Relaxed structures: InGa7P2As6

One point defect at a time was put into InGa7P2As6: Ga-on-P antisite (site 2 of 2); Ga vacancy (site 5 of 7); As vacancy (site 1 of 6). The perfect cell has 32 atoms. Its lattice was held, and the atoms relaxed.

InGa7P2As6 (P1), relaxed in r2SCAN:
32
Lattice="0 -7.9869 0 -1.7587 3.9935 6.6923 -11.8806 1.9967 -6.6936" pbc="T T T"
In -12.163 -3.994 -5.578
In -12.163 0 -5.578
As -9.644 -3.993 -4.916
As -9.644 0.001 -4.916
Ga -9.205 -1.996 -3.582
Ga -9.205 1.997 -3.582
As -6.83 -5.99 -2.97
As -6.83 -1.997 -2.97
As -10.675 -1.996 -1.609
As -10.675 1.997 -1.609
Ga -6.588 -1.997 -0.535
Ga -6.588 1.997 -0.535
Ga -10.098 0 -0.291
Ga -10.098 3.994 -0.291
P -4.288 -5.99 0.064
P -4.288 -1.996 0.064
As -7.712 -3.994 0.348
As -7.712 0 0.348
Ga -3.899 -3.993 1.38
Ga -3.899 0 1.38
As -1.558 -3.994 2.076
As -1.558 0 2.076
Ga -7.506 0 2.801
Ga -7.506 3.993 2.801
P -5.208 -3.993 3.409
P -5.208 0 3.409
Ga -1.204 -3.994 4.45
Ga -1.204 -0.001 4.45
Ga -4.748 -1.997 4.7
Ga -4.748 1.997 4.7
As -2.339 -1.997 5.251
As -2.339 1.996 5.251

InGa7P2As6 (P1), relaxed in PBEsol:
32
Lattice="0 -7.9727 0 -1.7541 3.9863 6.6763 -11.8513 1.9932 -6.6779" pbc="T T T"
In -12.133 -3.987 -5.566
In -12.133 -0.001 -5.566
As -9.621 -3.985 -4.905
As -9.621 0.001 -4.905
Ga -9.185 -1.992 -3.572
Ga -9.185 1.994 -3.572
As -6.812 -5.98 -2.962
As -6.812 -1.994 -2.962
As -10.65 -1.992 -1.604
As -10.65 1.994 -1.604
Ga -6.567 -1.994 -0.533
Ga -6.567 1.993 -0.533
Ga -10.072 0.001 -0.29
Ga -10.072 3.987 -0.291
P -4.273 -5.979 0.064
P -4.273 -1.993 0.064
As -7.69 -3.987 0.346
As -7.69 0 0.346
Ga -3.894 -3.986 1.375
Ga -3.894 0 1.375
As -1.555 -3.987 2.07
As -1.555 -0.001 2.07
Ga -7.487 0 2.793
Ga -7.487 3.986 2.793
P -5.194 -3.986 3.401
P -5.194 0 3.401
Ga -1.2 -3.987 4.441
Ga -1.2 -0.001 4.441
Ga -4.74 -1.993 4.687
Ga -4.74 1.993 4.687
As -2.335 -1.994 5.237
As -2.335 1.992 5.237

A neutral Ga-on-P antisite (site 2 of 2) in InGa7P2As6 (P1), 32-atom cell, relaxed in r2SCAN:
32
Lattice="0 -7.9869 0 -1.7587 3.9935 6.6923 -11.8806 1.9967 -6.6936" pbc="T T T"
In -12.146 -4.01 -5.56
In -12.119 0.014 -5.548
As -9.639 -3.999 -4.925
As -9.611 0.007 -4.91
Ga -9.23 -2.01 -3.58
Ga -9.2 2.011 -3.577
As -6.844 -5.991 -2.98
As -6.867 -1.999 -2.982
As -10.705 -1.987 -1.617
As -10.668 1.989 -1.617
Ga -6.596 -2.004 -0.553
Ga -6.598 2.004 -0.55
Ga -10.088 -0.003 -0.294
Ga -10.117 3.998 -0.325
P -4.296 -5.986 0.067
P -4.295 -1.995 0.065
As -7.751 -3.992 0.307
As -7.702 -0.001 0.35
Ga -3.85 -3.989 1.336
Ga -3.912 0.002 1.39
As -1.539 -3.991 2.06
As -1.567 -0.006 2.082
Ga -7.518 0.003 2.811
Ga -7.544 3.986 2.756
Ga -5.255 -3.996 3.414
P -5.215 0.006 3.423
Ga -1.228 -3.992 4.455
Ga -1.171 -0.007 4.451
Ga -4.714 -1.954 4.742
Ga -4.7 1.957 4.748
As -2.329 -1.971 5.273
As -2.315 1.965 5.283

A neutral Ga-on-P antisite (site 2 of 2) in InGa7P2As6 (P1), 32-atom cell, relaxed in PBEsol:
32
Lattice="0 -7.9727 0 -1.7541 3.9863 6.6763 -11.8513 1.9932 -6.6779" pbc="T T T"
In -12.114 -4.006 -5.551
In -12.082 0.015 -5.534
As -9.615 -3.992 -4.914
As -9.581 0.007 -4.897
Ga -9.211 -2.008 -3.566
Ga -9.175 2.01 -3.565
As -6.822 -5.982 -2.973
As -6.85 -1.993 -2.976
Ga -13.016 1.985 -2.235
As -10.687 -1.981 -1.613
As -10.641 1.984 -1.612
Ga -6.573 -1.999 -0.552
Ga -6.576 2.001 -0.548
Ga -10.06 -0.004 -0.294
Ga -10.091 3.993 -0.328
P -4.283 -5.974 0.069
P -4.281 -1.992 0.066
As -7.729 -3.984 0.303
As -7.679 -0.002 0.348
Ga -3.852 -3.982 1.337
Ga -3.909 0.002 1.384
As -1.537 -3.984 2.046
As -1.565 -0.007 2.076
Ga -7.518 3.978 2.746
Ga -7.499 0.004 2.803
Ga -5.235 -3.989 3.413
P -5.203 0.007 3.414
Ga -1.231 -3.986 4.442
Ga -4.714 -1.949 4.728
Ga -4.694 1.954 4.735
As -2.332 -1.967 5.258
As -2.313 1.958 5.271

A neutral Ga vacancy (site 5 of 7) in InGa7P2As6 (P1), 32-atom cell, relaxed in r2SCAN:
31
Lattice="0 -7.9869 0 -1.7587 3.9935 6.6923 -11.8806 1.9967 -6.6936" pbc="T T T"
As -9.667 -3.996 -4.938
As -9.653 0.002 -4.913
Ga -9.219 -2.005 -3.582
Ga -9.175 2.003 -3.584
As -6.844 -2.008 -2.952
As -6.796 -5.994 -2.944
As -10.682 -1.99 -1.606
As -10.653 1.996 -1.608
Ga -6.564 -2.003 -0.517
Ga -6.535 1.996 -0.473
Ga -10.076 -0.003 -0.287
Ga -10.098 4 -0.288
P -4.281 -5.991 0.081
P -4.274 -1.999 0.104
As -7.715 -3.991 0.359
As -7.701 -0.009 0.361
In -0.287 -5.988 0.931
In -0.301 -1.994 1.106
Ga -3.917 -4.03 1.402
Ga -3.913 0.033 1.398
As -1.55 -4.027 2.075
As -1.548 0.039 2.075
Ga -7.444 0.013 2.82
Ga -7.452 3.963 2.818
P -5.19 0.07 3.414
P -5.2 3.926 3.415
Ga -1.222 -3.906 4.485
Ga -1.198 -0.075 4.485
Ga -4.74 1.998 4.734
As -2.611 -1.98 5.084
As -2.31 2 5.228

A neutral Ga vacancy (site 5 of 7) in InGa7P2As6 (P1), 32-atom cell, relaxed in PBEsol:
31
Lattice="0 -7.9727 0 -1.7541 3.9863 6.6763 -11.8513 1.9932 -6.6779" pbc="T T T"
As -9.645 -3.991 -4.927
As -9.64 0 -4.906
Ga -9.186 -2 -3.573
Ga -9.17 1.995 -3.568
As -6.799 -2.005 -2.953
As -6.792 -5.983 -2.937
As -10.651 -1.981 -1.596
As -10.64 1.983 -1.593
Ga -6.529 -1.998 -0.517
Ga -6.481 1.995 -0.477
Ga -10.029 -0.004 -0.276
Ga -10.065 3.99 -0.284
P -4.2 -5.979 0.017
P -4.238 -1.996 0.084
As -7.677 -3.988 0.365
As -7.653 -0.003 0.375
In -0.287 -5.974 0.914
In -0.317 -1.989 1.092
Ga -3.957 -4.035 1.394
Ga -3.952 0.046 1.391
As -1.57 -4.023 2.075
As -1.567 0.044 2.076
Ga -7.387 -0.003 2.833
Ga -7.4 3.972 2.824
P -5.148 -3.929 3.46
P -5.134 -0.056 3.462
Ga -1.231 -3.888 4.489
Ga -1.221 -0.084 4.492
Ga -4.778 1.996 4.635
As -2.692 -1.981 5.062
As -2.336 1.999 5.2

A neutral As vacancy (site 1 of 6) in InGa7P2As6 (P1), 32-atom cell, relaxed in r2SCAN:
31
Lattice="0 -7.9869 0 -1.7587 3.9935 6.6923 -11.8806 1.9967 -6.6936" pbc="T T T"
In -11.363 -4.147 -5.447
As -9.741 0.015 -4.986
Ga -9.409 2.099 -3.693
Ga -9.177 -1.7 -3.407
As -6.961 -5.944 -3.026
As -6.809 -1.963 -2.95
As -10.757 -2.023 -1.606
As -10.75 2.011 -1.624
Ga -6.663 1.986 -0.573
Ga -6.604 -1.97 -0.488
Ga -10.307 0.019 -0.251
Ga -10.099 3.974 -0.303
P -4.343 -6.016 0.03
P -4.27 -2.009 0.088
As -7.726 -3.989 0.346
As -7.84 0.012 0.359
In -0.439 -2.069 1.145
Ga -3.822 -4.062 1.361
Ga -3.837 0.019 1.37
As -1.396 -4.278 1.985
As -1.444 0.112 2.019
Ga -7.498 -0.007 2.798
Ga -7.508 4.055 2.795
P -5.178 -3.983 3.392
P -5.181 -0.013 3.406
Ga -1.289 -3.997 4.365
Ga -1.281 -0.025 4.417
Ga -4.701 -2.01 4.74
Ga -4.761 1.999 4.696
As -2.368 1.988 5.258
As -2.279 -2.027 5.388

A neutral As vacancy (site 1 of 6) in InGa7P2As6 (P1), 32-atom cell, relaxed in PBEsol:
31
Lattice="0 -7.9727 0 -1.7541 3.9863 6.6763 -11.8513 1.9932 -6.6779" pbc="T T T"
In -11.194 -4.118 -5.432
As -9.725 0.017 -4.979
Ga -9.395 2.112 -3.7
Ga -9.17 -1.736 -3.429
As -6.954 -5.938 -3.025
As -6.794 -1.968 -2.947
As -10.738 -2.024 -1.605
As -10.726 2.003 -1.631
Ga -6.656 1.976 -0.577
Ga -6.593 -1.967 -0.489
Ga -10.083 3.96 -0.31
Ga -10.294 0.02 -0.247
P -4.342 -6.004 0.03
P -4.261 -2.003 0.094
As -7.71 -3.986 0.343
As -7.831 0.007 0.356
In -0.453 -2.052 1.173
Ga -3.821 -4.054 1.358
Ga -3.831 0.025 1.37
As -1.388 -4.307 1.973
As -1.425 0.189 1.997
Ga -7.475 -0.013 2.791
Ga -7.495 4.045 2.787
P -5.166 -3.974 3.388
P -5.162 -0.014 3.404
Ga -1.288 -3.998 4.356
Ga -1.28 -0.031 4.397
Ga -4.69 -2.006 4.734
Ga -4.757 1.998 4.691
As -2.371 1.983 5.272
As -2.273 -2.026 5.404
